Relaxed structures: K2SnHfSe4

One point defect at a time was put into K2SnHfSe4: K vacancy (site 2 of 2); Sn vacancy. The perfect cell has 32 atoms. Its lattice was held, and the atoms relaxed.

A neutral K vacancy (site 2 of 2) in K2SnHfSe4 (P2/m), 32-atom cell, relaxed in r2SCAN (VASP):
{"group": "C2/m", "cell": {"a": 14.748, "b": 16.317, "c": 9.085, "beta": 124.42}, "sites": [["Hf", "2c", 0, 0, 0.5], ["Hf", "2d", 0, 0.5, 0.5], ["Hf", "4h", 0, 0.2477, 0.5], ["K", "2b", 0, 0.5, 0], ["K", "4g", 0, 0.2408, 0], ["K", "8j", 0.2446, 0.1223, 0.0008], ["Se", "4i", 0.2169, 0.5, 0.6933], ["Se", "4i", 0.2196, 0, 0.7011], ["Se", "8j", 0.0071, 0.3743, 0.3034], ["Se", "8j", 0.0108, 0.1248, 0.3097], ["Se", "8j", 0.2192, 0.2496, 0.7018], ["Sn", "8j", 0.2497, 0.3755, 0.501]]}

A neutral K vacancy (site 2 of 2) in K2SnHfSe4 (P2/m), 32-atom cell, relaxed in PBEsol (GPAW):
{"group": "C2/m", "cell": {"a": 14.597, "b": 16.107, "c": 9.004, "beta": 124.48}, "sites": [["Hf", "2c", 0, 0, 0.5], ["Hf", "2d", 0, 0.5, 0.5], ["Hf", "4h", 0, 0.2477, 0.5], ["K", "2b", 0, 0.5, 0], ["K", "4g", 0, 0.2406, 0], ["K", "8j", 0.2446, 0.1224, 0.0007], ["Se", "4i", 0.2186, 0.5, 0.6951], ["Se", "4i", 0.2211, 0, 0.7024], ["Se", "8j", 0.0077, 0.3743, 0.3026], ["Se", "8j", 0.0114, 0.1246, 0.3085], ["Se", "8j", 0.2207, 0.2495, 0.7029], ["Sn", "8j", 0.2496, 0.3755, 0.5007]]}

A neutral Sn vacancy in K2SnHfSe4 (P2/m), 32-atom cell, relaxed in r2SCAN (VASP):
{"group": "C2/m", "cell": {"a": 14.748, "b": 16.317, "c": 9.085, "beta": 124.42}, "sites": [["Hf", "8j", 0.2435, 0.1238, 0.497], ["K", "2a", 0, 0, 0], ["K", "2b", 0, 0.5, 0], ["K", "4g", 0, 0.2595, 0], ["K", "8j", 0.2381, 0.1229, 0.9831], ["Se", "4i", 0.2318, 0.5, 0.6962], ["Se", "4i", 0.2465, 0, 0.6903], ["Se", "8j", 0.0236, 0.3801, 0.3107], ["Se", "8j", 0.0351, 0.1259, 0.2898], ["Se", "8j", 0.2426, 0.2449, 0.6949], ["Sn", "2d", 0, 0.5, 0.5], ["Sn", "4h", 0, 0.24, 0.5]]}

A neutral Sn vacancy in K2SnHfSe4 (P2/m), 32-atom cell, relaxed in PBEsol (GPAW):
{"group": "C2/m", "cell": {"a": 14.597, "b": 16.107, "c": 9.004, "beta": 124.48}, "sites": [["Hf", "8j", 0.2445, 0.1238, 0.4993], ["K", "2a", 0, 0, 0], ["K", "2b", 0, 0.5, 0], ["K", "4g", 0, 0.2566, 0], ["K", "8j", 0.2405, 0.1231, 0.9862], ["Se", "4i", 0.234, 0.5, 0.696], ["Se", "4i", 0.2461, 0, 0.6939], ["Se", "8j", 0.0255, 0.3785, 0.3086], ["Se", "8j", 0.0324, 0.1257, 0.2924], ["Se", "8j", 0.2415, 0.2467, 0.6957], ["Sn", "2d", 0, 0.5, 0.5], ["Sn", "4h", 0, 0.2408, 0.5]]}
